BaRuF6 (R-3m)

This crystal was built from BaIrF6 (R-3) by replacing Ir by Ru.

Method
Structure relaxed by r2SCAN in the program VASP. Also run on that structure: the hybrid HSE06 (VASP). Relaxed separately: PBEsol (VASP) and the machine-learned potential SevenNet-0.

Computing times, on virtual CPUs of a shared Intel Xeon server
Method | k-points | One run
r2SCAN (VASP) | 8×8×8 | not given
r2SCAN (GPAW) | 8×8×8 | 2.7 min on 8 CPUs
PBEsol (VASP) | 8×8×8 | not given
HSE06 (VASP) | 4×4×4 | not given
SevenNet-0 | n/a | under 1 s on 1 CPU
One run is the wall time to compute the 8-atom cell from scratch, at fixed geometry with those k-points, plus any analysis of its bands, orbitals and charges, which differs between methods.

Bulk BaRuF6 was computed with parallel spins. At its relaxed geometry under PBEsol, one antiparallel start ends about 15 meV per magnetic atom higher, and no other order was tried.

Structure
The crystal is trigonal (R-3m). Its primitive cell in fractional coordinates:
a, b, c = 4.945, 4.945, 4.945 Å; α, β, γ = 98.63°, 98.63°, 98.63°
F 0.7795 0.7795 0.4218
F 0.2205 0.2205 0.5782
F 0.4218 0.7795 0.7795
F 0.5782 0.2205 0.2205
F 0.7795 0.4218 0.7795
F 0.2205 0.5782 0.2205
Ba 0 0 0
Ru 0.5 0.5 0.5

Stability
At 0 K, SevenNet-0 finds it unstable, with imaginary vibration at the zone centre (down to 55i cm⁻¹).

Properties
Property | r2SCAN | HSE06 | PBEsol | SevenNet-0
Band gap (eV) | 0.63 | 2.43 | 0.00 | n/a
Formation energy (eV/atom) | −2.924 | n/a | −2.619 | −2.575
Spin moment per atom (μB) | 0.25 | 0.25 | 0.25 | n/a
Volume per atom (Å³) | 14.54 | n/a | 14.31 | 15.39
Bulk modulus (GPa) | n/a | n/a | n/a | 45

In r2SCAN the valence edge is mainly Ru d and F p; the conduction edge is mainly Ru d. In GPAW, r2SCAN gives a band gap of 0.52 eV. PBEsol+DMFT in the program w2dynamics has no result, as its self-consistent loop didn't settle.